Relaxed structures: SiGe

The amount of P in SiGe was varied, by putting it in place of one Si atom (next to 3 Ge and 1 Si) in cells of 36 and 12 atoms. In each cell the atoms and the lattice relaxed.

SiGe (Cc), relaxed in PBEsol (GPAW):
{"group": "Cc", "cell": {"a": 11.738, "b": 6.775, "c": 6.462, "beta": 90.04}, "sites": [["Ge", "4a", 0.1674, 0.173, 0.9422], ["Ge", "4a", 0.1694, 0.1709, 0.5608], ["Ge", "4a", 0.4964, 0.1648, 0.9341], ["Si", "4a", 0.3342, 0.3397, 0.068], ["Si", "4a", 0.3362, 0.3378, 0.4349], ["Si", "4a", 0.4965, 0.1687, 0.56]]}

P substituting for Si (next to 3 Ge and 1 Si) in SiGe (Cc), 5.56% P, relaxed in PBEsol (GPAW):
36
Lattice="-5.8841 -3.4407 -6.4129 0.0354 6.8194 -6.4126 5.8525 -3.3814 -6.4152" pbc="T T T"
Si -0.043 -2.265 -15.635
Si -1.961 1.066 -15.591
Ge 2.015 1.159 -15.642
Ge -0.051 -2.294 -13.227
Si -1.921 1.082 -13.234
Ge 1.987 1.185 -13.182
Si -0.039 2.248 -12.49
Si -0.068 -4.56 -12.44
Ge 1.967 -1.153 -12.436
Si -1.945 -1.1 -12.378
Ge -3.877 2.219 -12.437
Si 3.941 2.336 -12.39
Ge -0.04 2.304 -10.071
Ge -0.08 -4.574 -10.022
Si -1.917 -1.118 -10.011
Ge 1.968 -1.128 -9.966
Ge -3.897 2.192 -9.979
Si 3.973 2.323 -10.035
P -0.045 -2.267 -9.263
Ge -3.879 -2.285 -9.228
Si 3.923 -2.314 -9.185
Si -1.914 1.081 -9.179
Ge 1.991 1.216 -9.23
Si -0.019 4.559 -9.247
Ge -3.919 -2.261 -6.77
Ge -0.049 -2.291 -6.843
Si 3.95 -2.297 -6.822
Si -1.91 1.11 -6.816
Ge 1.977 1.208 -6.769
Ge -0.017 4.529 -6.838
Ge 1.986 -1.143 -6.076
Si -1.966 -1.094 -6.013
Si -0.033 2.272 -6.026
Ge 1.942 -1.178 -3.602
Si -1.932 -1.117 -3.641
Ge -0.031 2.299 -3.621

P substituting for Si (next to 3 Ge and 1 Si) in SiGe (Cc), 16.7% P, relaxed in PBEsol (GPAW):
12
Lattice="-0.0031 0.0054 6.3574 -0.0376 -6.8366 -0.0057 5.9 3.4509 0" pbc="T T T"
Si 5.822 -1.116 0.348
Si 3.9 -4.484 0.416
Ge 1.972 -1.151 0.351
Ge 1.956 -1.164 2.822
Ge 5.814 -1.1 2.761
Si 3.994 2.332 2.775
P 5.84 1.189 3.532
Ge 1.982 -5.643 3.562
Si 3.922 -2.327 3.62
Ge 5.837 1.167 5.936
Ge 1.937 -5.633 6.016
Si 3.941 -2.286 5.967
